Computed properties of MnFePdNi (Pmm2)

The starting structure is that of NiFe (P4/mmm), with 1/2 of the Fe replaced by Mn and 1/2 of the Ni replaced by Pd in one ordered arrangement.

Method
PBEsol: plane-wave DFT (GPAW), gave the structure
PET-OMat-S: machine-learned potential, relaxed for itself

Computing times, on virtual CPUs of a shared server
Method | k-points | One run
PBEsol (GPAW) | 14×10×7 | 4.3 min on 8 CPUs
PET-OMat-S | n/a | under 1 s on 1 CPU
One run is the wall time to compute the 4-atom cell from scratch, at fixed geometry with those k-points, plus any analysis of its bands, orbitals and charges, which differs between methods.

The density of states is a broadened average over interpolated bands, and can be 20% or more from the value at the Fermi level itself. The formation energy's elemental references include antiferromagnetic fcc Mn. The Fermi velocity is from interpolated bands, which at times puts it 10 to 20% too low. Bulk MnFePdNi was computed with parallel spins. At its relaxed geometry under PBEsol, the lower of two antiparallel starts ends within 15 meV per magnetic atom, so the true order is left open.

Structure
data_MnFePdNi
_symmetry_space_group_name_H-M 'Pmm2'
_symmetry_Int_Tables_number 25
_cell_length_a 2.67
_cell_length_b 3.544
_cell_length_c 5.299
_cell_angle_alpha 90
_cell_angle_beta 90
_cell_angle_gamma 90
loop_
_atom_site_label
_atom_site_fract_x
_atom_site_fract_y
_atom_site_fract_z
Mn1 0 0 0.4859
Fe1 0 0 0.0149
Ni1 0.5 0.5 0.2461
Pd1 0.5 0.5 0.7531

Stability
At 0 K, PET-OMat-S finds a vibration that is very soft or unstable. In PBEsol it is unstable against its elements.

Properties
Formation energy (eV/atom): PBEsol gives 0.040, PET-OMat-S gives −0.046
Spin moment per atom (μB): PBEsol gives 1.80
Volume per atom (Å³): PBEsol gives 12.53, PET-OMat-S gives 13.08
Bulk modulus (GPa): PET-OMat-S gives 145
Density of states at E_F (states/eV per atom): PBEsol gives 0.89
Mean Fermi velocity (10⁵ m/s): PBEsol gives 3.1

It has no band gap in PBEsol, and the states at the Fermi level are mainly Fe d and Mn d.